Relaxed structures: Fe5Ge

In Fe5Ge, every Ge atom was replaced by Sn or Pb. Each began in the structure of Fe5Ge, and the atoms and the lattice relaxed within its symmetry.

Fe5Ge (Cmmm), spin-polarized, relaxed in PBEsol (VASP) (doubtful: it relaxed to a cell whose proportions differ from the given one's by over 8%):
{"group": "Cmmm", "cell": {"a": 3.913, "b": 11.792, "c": 2.879}, "sites": [["Fe", "2a", 0, 0, 0], ["Fe", "4i", 0, 0.33, 0], ["Fe", "4j", 0, 0.1667, 0.5], ["Ge", "2c", 0, 0.5, 0.5]]}

Fe5Sn (Cmmm), spin-polarized, relaxed in r2SCAN (VASP):
{"group": "Cmmm", "cell": {"a": 4.104, "b": 12.071, "c": 3.221}, "sites": [["Fe", "2a", 0, 0, 0], ["Fe", "4i", 0, 0.3217, 0], ["Fe", "4j", 0, 0.1646, 0.5], ["Sn", "2c", 0, 0.5, 0.5]]}

Fe5Sn (Cmmm), spin-polarized, relaxed in PBEsol (VASP):
{"group": "Cmmm", "cell": {"a": 4.016, "b": 11.947, "c": 3.106}, "sites": [["Fe", "2a", 0, 0, 0], ["Fe", "4i", 0, 0.3226, 0], ["Fe", "4j", 0, 0.1672, 0.5], ["Sn", "2c", 0, 0.5, 0.5]]}

Fe5Pb (Cmmm), spin-polarized, relaxed in r2SCAN (VASP):
{"group": "Cmmm", "cell": {"a": 4.178, "b": 12.133, "c": 3.3}, "sites": [["Fe", "2a", 0, 0, 0], ["Fe", "4i", 0, 0.3177, 0], ["Fe", "4j", 0, 0.1659, 0.5], ["Pb", "2c", 0, 0.5, 0.5]]}

Fe5Pb (Cmmm), spin-polarized, relaxed in PBEsol (VASP):
{"group": "Cmmm", "cell": {"a": 4.075, "b": 11.998, "c": 3.201}, "sites": [["Fe", "2a", 0, 0, 0], ["Fe", "4i", 0, 0.3197, 0], ["Fe", "4j", 0, 0.1683, 0.5], ["Pb", "2c", 0, 0.5, 0.5]]}

Fe5Sn (Cmmm), held on the lattice of Fe5Ge, spin-polarized, relaxed in r2SCAN (VASP):
{"group": "Cmmm", "cell": {"a": 3.952, "b": 11.75, "c": 3.123}, "sites": [["Fe", "2a", 0, 0, 0], ["Fe", "4i", 0, 0.3231, 0], ["Fe", "4j", 0, 0.1656, 0.5], ["Sn", "2c", 0, 0.5, 0.5]]}

Fe5Sn (Cmmm), held on the lattice of Fe5Ge, spin-polarized, relaxed in PBEsol (VASP) (doubtful: it relaxed to a cell whose proportions differ from the given one's by over 8%):
{"group": "Cmmm", "cell": {"a": 3.913, "b": 11.79, "c": 2.877}, "sites": [["Fe", "2a", 0, 0, 0], ["Fe", "4i", 0, 0.3217, 0], ["Fe", "4j", 0, 0.1669, 0.5], ["Sn", "2c", 0, 0.5, 0.5]]}
